Relaxed structures: Cu4In3Sn

In Cu4In3Sn, a fraction x of the Cu atoms was replaced by Ag. Every composition used one cell of 8 atoms with 4 of these sites, and the atoms and the lattice relaxed.

Cu2Ag2In3Sn (Pmm2), relaxed in PBE (VASP):
{"group": "Pmm2", "cell": {"a": 3.602, "b": 4.318, "c": 10.446}, "sites": [["Ag", "1b", 0, 0.5, 0.5767], ["Ag", "1d", 0.5, 0.5, 0.0751], ["Cu", "1a", 0, 0, 0.4161], ["Cu", "1c", 0.5, 0, 0.9199], ["In", "1a", 0, 0, 0.1512], ["In", "1b", 0, 0.5, 0.852], ["In", "1c", 0.5, 0, 0.656], ["Sn", "1d", 0.5, 0.5, 0.3531]]}
